Relaxed structures: MoN

A uniaxial stress strained MoN along [0001]. Positive strain is tensile. The atoms and the rest of the lattice relaxed, so that the only stress is the imposed one.

MoN (P63/mmc), relaxed in AM05 (VASP):
{"group": "P6_3/mmc", "cell": {"a": 2.827, "c": 11.293}, "sites": [["Mo", "2a", 0, 0, 0], ["Mo", "2b", 0, 0, 0.25], ["N", "4f", "1/3", "2/3", 0.1292]]}

MoN (P63/mmc), -0.75% uniaxial strain along [0001], relaxed in r2SCAN (our DFT code):
{"group": "P6_3/mmc", "cell": {"a": 2.851, "c": 11.31}, "sites": [["Mo", "2a", 0, 0, 0], ["Mo", "2b", 0, 0, 0.25], ["N", "4f", "1/3", "2/3", 0.1298]]}

MoN (P63/mmc), -0.75% uniaxial strain along [0001], relaxed in PBEsol (our DFT code):
{"group": "P6_3/mmc", "cell": {"a": 2.836, "c": 11.221}, "sites": [["Mo", "2a", 0, 0, 0], ["Mo", "2b", 0, 0, 0.25], ["N", "4f", "1/3", "2/3", 0.129]]}

MoN (P63/mmc), -0.75% uniaxial strain along [0001], relaxed in AM05 (VASP):
{"group": "P6_3/mmc", "cell": {"a": 2.832, "c": 11.209}, "sites": [["Mo", "2a", 0, 0, 0], ["Mo", "2b", 0, 0, 0.25], ["N", "4f", "1/3", "2/3", 0.1291]]}

MoN (P63/mmc), -0.75% uniaxial strain along [0001], relaxed in BEEF-vdW (VASP):
{"group": "P6_3/mmc", "cell": {"a": 2.869, "c": 11.368}, "sites": [["Mo", "2a", 0, 0, 0], ["Mo", "2b", 0, 0, 0.25], ["N", "4f", "1/3", "2/3", 0.1295]]}

MoN (P63/mmc), -0.75% uniaxial strain along [0001], relaxed in MS2 (VASP):
{"group": "P6_3/mmc", "cell": {"a": 2.851, "c": 11.304}, "sites": [["Mo", "2a", 0, 0, 0], ["Mo", "2b", 0, 0, 0.25], ["N", "4f", "1/3", "2/3", 0.1296]]}

MoN (P63/mmc), -0.75% uniaxial strain along [0001], relaxed in HSE06 (our DFT code):
{"group": "P6_3/mmc", "cell": {"a": 2.829, "c": 11.225}, "sites": [["Mo", "2a", 0, 0, 0], ["Mo", "2b", 0, 0, 0.25], ["N", "4f", "1/3", "2/3", 0.13]]}

MoN (P63/mmc), -0.75% uniaxial strain along [0001], relaxed in HSE12 (our DFT code):
{"group": "P6_3/mmc", "cell": {"a": 2.823, "c": 11.215}, "sites": [["Mo", "2a", 0, 0, 0], ["Mo", "2b", 0, 0, 0.25], ["N", "4f", "1/3", "2/3", 0.1304]]}

MoN (P63/mmc), -0.75% uniaxial strain along [0001], relaxed in LDA (SIESTA):
{"group": "P6_3/mmc", "cell": {"a": 2.826, "c": 11.175}, "sites": [["Mo", "2a", 0, 0, 0], ["Mo", "2b", 0, 0, 0.25], ["N", "4f", "1/3", "2/3", 0.1288]]}

MoN (P63/mmc), +0.75% uniaxial strain along [0001], relaxed in r2SCAN (our DFT code):
{"group": "P6_3/mmc", "cell": {"a": 2.84, "c": 11.481}, "sites": [["Mo", "2a", 0, 0, 0], ["Mo", "2b", 0, 0, 0.25], ["N", "4f", "1/3", "2/3", 0.1302]]}

MoN (P63/mmc), +0.75% uniaxial strain along [0001], relaxed in PBEsol (our DFT code):
{"group": "P6_3/mmc", "cell": {"a": 2.826, "c": 11.39}, "sites": [["Mo", "2a", 0, 0, 0], ["Mo", "2b", 0, 0, 0.25], ["N", "4f", "1/3", "2/3", 0.1293]]}

MoN (P63/mmc), +0.75% uniaxial strain along [0001], relaxed in AM05 (VASP):
{"group": "P6_3/mmc", "cell": {"a": 2.822, "c": 11.378}, "sites": [["Mo", "2a", 0, 0, 0], ["Mo", "2b", 0, 0, 0.25], ["N", "4f", "1/3", "2/3", 0.1293]]}

MoN (P63/mmc), +0.75% uniaxial strain along [0001], relaxed in BEEF-vdW (VASP):
{"group": "P6_3/mmc", "cell": {"a": 2.859, "c": 11.54}, "sites": [["Mo", "2a", 0, 0, 0], ["Mo", "2b", 0, 0, 0.25], ["N", "4f", "1/3", "2/3", 0.1298]]}

MoN (P63/mmc), +0.75% uniaxial strain along [0001], relaxed in MS2 (VASP):
{"group": "P6_3/mmc", "cell": {"a": 2.84, "c": 11.475}, "sites": [["Mo", "2a", 0, 0, 0], ["Mo", "2b", 0, 0, 0.25], ["N", "4f", "1/3", "2/3", 0.1299]]}

MoN (P63/mmc), +0.75% uniaxial strain along [0001], relaxed in HSE06 (our DFT code):
{"group": "P6_3/mmc", "cell": {"a": 2.819, "c": 11.394}, "sites": [["Mo", "2a", 0, 0, 0], ["Mo", "2b", 0, 0, 0.25], ["N", "4f", "1/3", "2/3", 0.1306]]}

MoN (P63/mmc), +0.75% uniaxial strain along [0001], relaxed in HSE12 (our DFT code):
{"group": "P6_3/mmc", "cell": {"a": 2.813, "c": 11.385}, "sites": [["Mo", "2a", 0, 0, 0], ["Mo", "2b", 0, 0, 0.25], ["N", "4f", "1/3", "2/3", 0.131]]}

MoN (P63/mmc), +0.75% uniaxial strain along [0001], relaxed in LDA (SIESTA):
{"group": "P6_3/mmc", "cell": {"a": 2.816, "c": 11.344}, "sites": [["Mo", "2a", 0, 0, 0], ["Mo", "2b", 0, 0, 0.25], ["N", "4f", "1/3", "2/3", 0.1291]]}

MoN (P63/mmc), +1.5% uniaxial strain along [0001], relaxed in r2SCAN (our DFT code):
{"group": "P6_3/mmc", "cell": {"a": 2.835, "c": 11.566}, "sites": [["Mo", "2a", 0, 0, 0], ["Mo", "2b", 0, 0, 0.25], ["N", "4f", "1/3", "2/3", 0.1304]]}

MoN (P63/mmc), +1.5% uniaxial strain along [0001], relaxed in PBEsol (our DFT code):
{"group": "P6_3/mmc", "cell": {"a": 2.821, "c": 11.475}, "sites": [["Mo", "2a", 0, 0, 0], ["Mo", "2b", 0, 0, 0.25], ["N", "4f", "1/3", "2/3", 0.1294]]}

MoN (P63/mmc), +1.5% uniaxial strain along [0001], relaxed in AM05 (VASP):
{"group": "P6_3/mmc", "cell": {"a": 2.817, "c": 11.463}, "sites": [["Mo", "2a", 0, 0, 0], ["Mo", "2b", 0, 0, 0.25], ["N", "4f", "1/3", "2/3", 0.1295]]}

MoN (P63/mmc), +1.5% uniaxial strain along [0001], relaxed in BEEF-vdW (VASP):
{"group": "P6_3/mmc", "cell": {"a": 2.854, "c": 11.626}, "sites": [["Mo", "2a", 0, 0, 0], ["Mo", "2b", 0, 0, 0.25], ["N", "4f", "1/3", "2/3", 0.13]]}

MoN (P63/mmc), +1.5% uniaxial strain along [0001], relaxed in MS2 (VASP):
{"group": "P6_3/mmc", "cell": {"a": 2.835, "c": 11.56}, "sites": [["Mo", "2a", 0, 0, 0], ["Mo", "2b", 0, 0, 0.25], ["N", "4f", "1/3", "2/3", 0.1301]]}

MoN (P63/mmc), +1.5% uniaxial strain along [0001], relaxed in HSE06 (our DFT code):
{"group": "P6_3/mmc", "cell": {"a": 2.814, "c": 11.479}, "sites": [["Mo", "2a", 0, 0, 0], ["Mo", "2b", 0, 0, 0.25], ["N", "4f", "1/3", "2/3", 0.1309]]}

MoN (P63/mmc), +1.5% uniaxial strain along [0001], relaxed in HSE12 (our DFT code):
{"group": "P6_3/mmc", "cell": {"a": 2.808, "c": 11.469}, "sites": [["Mo", "2a", 0, 0, 0], ["Mo", "2b", 0, 0, 0.25], ["N", "4f", "1/3", "2/3", 0.1314]]}

MoN (P63/mmc), +1.5% uniaxial strain along [0001], relaxed in LDA (SIESTA):
{"group": "P6_3/mmc", "cell": {"a": 2.811, "c": 11.428}, "sites": [["Mo", "2a", 0, 0, 0], ["Mo", "2b", 0, 0, 0.25], ["N", "4f", "1/3", "2/3", 0.1292]]}

MoN (P63/mmc), +1.5% uniaxial strain along [0001], other dimensions held, relaxed in r2SCAN (our DFT code):
{"group": "P6_3/mmc", "cell": {"a": 2.845, "c": 11.566}, "sites": [["Mo", "2a", 0, 0, 0], ["Mo", "2b", 0, 0, 0.25], ["N", "4f", "1/3", "2/3", 0.1305]]}

MoN (P63/mmc), +1.5% uniaxial strain along [0001], other dimensions held, relaxed in PBEsol (our DFT code):
{"group": "P6_3/mmc", "cell": {"a": 2.831, "c": 11.475}, "sites": [["Mo", "2a", 0, 0, 0], ["Mo", "2b", 0, 0, 0.25], ["N", "4f", "1/3", "2/3", 0.1295]]}

MoN (P63/mmc), +1.5% uniaxial strain along [0001], other dimensions held, relaxed in AM05 (VASP):
{"group": "P6_3/mmc", "cell": {"a": 2.826, "c": 11.463}, "sites": [["Mo", "2a", 0, 0, 0], ["Mo", "2b", 0, 0, 0.25], ["N", "4f", "1/3", "2/3", 0.1295]]}

MoN (P63/mmc), +1.5% uniaxial strain along [0001], other dimensions held, relaxed in BEEF-vdW (VASP):
{"group": "P6_3/mmc", "cell": {"a": 2.864, "c": 11.626}, "sites": [["Mo", "2a", 0, 0, 0], ["Mo", "2b", 0, 0, 0.25], ["N", "4f", "1/3", "2/3", 0.1301]]}

MoN (P63/mmc), +1.5% uniaxial strain along [0001], other dimensions held, relaxed in MS2 (VASP):
{"group": "P6_3/mmc", "cell": {"a": 2.845, "c": 11.56}, "sites": [["Mo", "2a", 0, 0, 0], ["Mo", "2b", 0, 0, 0.25], ["N", "4f", "1/3", "2/3", 0.1301]]}

MoN (P63/mmc), +1.5% uniaxial strain along [0001], other dimensions held, relaxed in HSE06 (our DFT code):
{"group": "P6_3/mmc", "cell": {"a": 2.824, "c": 11.479}, "sites": [["Mo", "2a", 0, 0, 0], ["Mo", "2b", 0, 0, 0.25], ["N", "4f", "1/3", "2/3", 0.1309]]}

MoN (P63/mmc), +1.5% uniaxial strain along [0001], other dimensions held, relaxed in HSE12 (our DFT code):
{"group": "P6_3/mmc", "cell": {"a": 2.818, "c": 11.469}, "sites": [["Mo", "2a", 0, 0, 0], ["Mo", "2b", 0, 0, 0.25], ["N", "4f", "1/3", "2/3", 0.1314]]}

MoN (P63/mmc), +1.5% uniaxial strain along [0001], other dimensions held, relaxed in LDA (SIESTA):
{"group": "P6_3/mmc", "cell": {"a": 2.821, "c": 11.428}, "sites": [["Mo", "2a", 0, 0, 0], ["Mo", "2b", 0, 0, 0.25], ["N", "4f", "1/3", "2/3", 0.1292]]}
